Computed properties of LaCuSb (P63/mmc)

LaCuSb was modelled from LaNiSb (P63/mmc) by replacing Ni by Cu.

Method
We optimised the atoms and lattice with plane-wave r2SCAN, keeping the symmetry. For comparison we relaxed it with PBEsol.

Computing times, on virtual CPUs of a shared AMD EPYC server
Method | k-points | One run
r2SCAN | 10×10×5 | 34 s on 1 CPU
PBEsol | 10×10×5 | 27 s on 1 CPU
r2SCAN+rVV10 | 10×10×5 | 24 s on 1 CPU
HSE06 | 8×8×4 | 35 s on 6 CPUs
HSEsol+SOC | 8×8×4 | 1.8 min on 16 CPUs
One run is the wall time to compute the 6-atom cell from scratch, at fixed geometry with those k-points, plus any analysis of its bands, orbitals and charges, which differs between methods.

The plasma energy is the unscreened one, from the bands' slopes on the Fermi surface, which was sampled on a fine grid of its own, and not on the k-mesh. It is not the plasmon's energy, which is shifted by transitions between bands. Among metals that have been measured, Drude fits to optical data mostly come within 10% of such values for simple and noble metals. They are up to about 40% lower for transition metals and their compounds, and lower still for strongly correlated ones. The mean over directions is a root mean square. The product ρλ of resistivity and mean free path follows from the Fermi surface alone, which was sampled on a fine grid of its own, and not on the k-mesh. It assumes one mean free path λ for all electrons, and gives neither ρ nor λ by itself. The smaller it is, the less resistivity a thin film's or wire's surfaces add. As a guide to real films it is rough: among metals that have been measured, fits to resistivity against thickness match it for some, and are larger for most, at times tenfold. The mean over directions is a harmonic one.

Structure
{"space_group": "P63/mmc (No. 194)", "abc_angstrom": [4.399, 4.399, 8.883], "angles": [90, 90, 120], "sites": [["Cu", "2c", 0.3333, 0.6667, 0.25], ["Sb", "2d", 0.6667, 0.3333, 0.25], ["La", "2a", 0, 0, 0]]}

Properties
Property | r2SCAN | PBEsol
Formation energy (eV/atom) | −0.905 | −0.795
Volume per atom (Å³) | 24.81 | 23.84
Drude plasma energy (mean over directions), in eV | 3.14 | 3.21
Resistivity times mean free path, ρλ (mean over directions), in 10⁻¹⁶ Ω m² | 17.5 | 15.5

It has no band gap in r2SCAN, and the states at the Fermi level are mainly La d. It has none in HSE06 or HSEsol+SOC either.

Stability
At 0 K, PBEsol finds no imaginary vibration in a supercell of 192 atoms.